Relaxed structures: ZrNiSi2

Films of ZrNiSi2 with (100) faces were cut to different thicknesses. Each has the bulk's composition, and bare surfaces. Indices refer to the conventional cell of the ordered crystal (Pmn21). The in-plane lattice was held at the bulk's, and all atoms relaxed.

The (100) surface of ZrNiSi2 (Pmn21), 3.9 Å film, relaxed in PBE (GPAW):
8
Lattice="5.7163 0 0 0 5.2262 0 0 0 14.9353" pbc="T T F"
Si 0.64 4.75 6.309
Ni 0.545 1.879 6.544
Si 4.389 3.223 6.458
Zr 3.468 0.6 6.725
Zr 2.249 3.213 8.211
Ni 5.172 4.492 8.392
Si 1.327 0.61 8.477
Si 5.076 2.137 8.626

The (100) surface of ZrNiSi2 (Pmn21), 5.8 Å film, relaxed in PBE (GPAW):
12
Lattice="5.7163 0 0 0 5.2262 0 0 0 16.8707" pbc="T T F"
Si 4.381 3.273 6.393
Si 0.711 4.687 6.354
Ni 0.556 1.867 6.571
Zr 3.422 0.625 6.669
Si 1.386 0.678 8.435
Si 4.922 2.021 8.435
Zr 2.297 3.306 8.435
Ni 5.139 4.45 8.435
Zr 3.422 0.625 10.202
Ni 0.556 1.867 10.299
Si 4.381 3.273 10.477
Si 0.711 4.687 10.516

The (100) surface of ZrNiSi2 (Pmn21), 7.7 Å film, relaxed in PBE (GPAW):
16
Lattice="5.7163 0 0 0 5.2262 0 0 0 18.806" pbc="T T F"
Si 4.392 3.274 6.419
Si 0.692 4.697 6.36
Zr 3.422 0.627 6.646
Ni 0.529 1.844 6.567
Si 1.43 0.722 8.427
Si 4.915 1.933 8.447
Zr 2.328 3.329 8.379
Ni 5.139 4.478 8.471
Ni 0.577 1.864 10.335
Zr 3.388 0.716 10.427
Si 4.287 3.336 10.379
Si 0.802 4.547 10.359
Zr 2.295 3.24 12.16
Ni 5.187 4.457 12.239
Si 1.325 0.661 12.387
Si 5.025 2.084 12.446
